Relaxed structures: CdGeCl6

In a sheet of CdGeCl6, every Cd atom was replaced by Zn or Hg. Each began in the structure of CdGeCl6, and the atoms and the in-plane lattice relaxed within its symmetry.

A sheet of CdGeCl6, relaxed in PBEsol (VASP):
8
Lattice="6.3462 0 0 -3.1731 5.496 0 0 0 15.744" pbc="T T F"
Cl -0.954 2.059 6.501
Cl 1.867 3.64 6.501
Cl -0.913 5.293 6.501
Cd 3.173 1.832 7.865
Ge 0 3.664 7.865
Cl 0.954 2.059 9.229
Cl -1.867 3.64 9.229
Cl 0.913 5.293 9.229

A sheet of HgGeCl6, relaxed in PBEsol (VASP):
8
Lattice="6.4233 0 0 -3.2116 5.5627 0 0 0 15.7811" pbc="T T F"
Cl -0.942 2.101 6.522
Cl 1.863 3.696 6.522
Cl -0.921 5.328 6.522
Hg 3.212 1.854 7.891
Ge 0 3.708 7.891
Cl 0.942 2.101 9.259
Cl -1.863 3.696 9.259
Cl 0.921 5.328 9.259

A sheet of ZnGeCl6, held on the lattice of CdGeCl6, relaxed in PBEsol (VASP):
8
Lattice="6.3463 0 0 -3.1731 5.496 0 0 0 15.744" pbc="T T F"
Cl -1.081 2.089 6.535
Cl 1.905 3.516 6.535
Cl -0.824 5.388 6.535
Zn 3.173 1.832 7.865
Ge 0 3.664 7.865
Cl 1.081 2.089 9.194
Cl -1.905 3.516 9.194
Cl 0.824 5.388 9.194
